Cubic GdPt4Ge12 from first principles

The starting structure is that of LaPt4Ge12 (Im-3), with La replaced by Gd.

VASP relaxed the atoms and the lattice in PBE+U, with PBE PAW potentials (Ge_d, Gd, Pt), a 520 eV cutoff, Gaussian smearing of 0.1 eV, U = 6 eV on Gd f and 4×4×4 k-points along the computed cell's own vectors. The spins are collinear and spin–orbit coupling is left out, so no moment has an orbital part. An atom's moment is the part within a sphere round it, so the atoms' moments needn't add up to the cell's.

Computing times, on virtual CPUs of a shared Intel Xeon server
Method | k-points | Work | Runs | Total CPU time
PBE+U (VASP) | 4×4×4 | 1 cell of 17 atoms, relaxed | 4 | 90 min
A total includes any relaxation, mostly from another method's geometry, and further runs for band edges, spin states, other properties or references, whose cells and meshes can differ.

The PBE+U formation energy is against the pure elements, each relaxed by the same method, and has no fitted corrections. In a test on known compounds, such values lay typically 0.05 eV per atom from measured enthalpies, and over 0.18 in one case of ten. It doesn't show whether the crystal is stable against other compounds.

The crystal is cubic, Im-3 (No. 204), with a = 8.724 Å. These and the sites are of the conventional cell, and the computed one has 17 atoms.

Element | Site | Position | Spin moment in PBE+U (μB)
Ge | 24g | 0, 0.3538, 0.1500 | 0.00
Gd | 2a | 0, 0, 0 | 6.92
Pt | 8c | 1/4, 1/4, 1/4 | 0.00

Property | Method and value
Net spin moment of the 17-atom cell | PBE+U gives 7.22 μB
Formation energy | PBE+U gives −0.350 eV/atom
Volume | PBE+U gives 19.53 Å³ per atom

In PBE+U the state given has parallel spins, and no gap or one of under 0.1 eV. Its spins started with sizes of 7 μB on Gd. The crystal was relaxed from a start with parallel spins. No other order was tried, so the true one is left open. The relaxation kept the symmetry of the atoms and their starting spins. Any distortions of under 0.02 Å were then averaged out.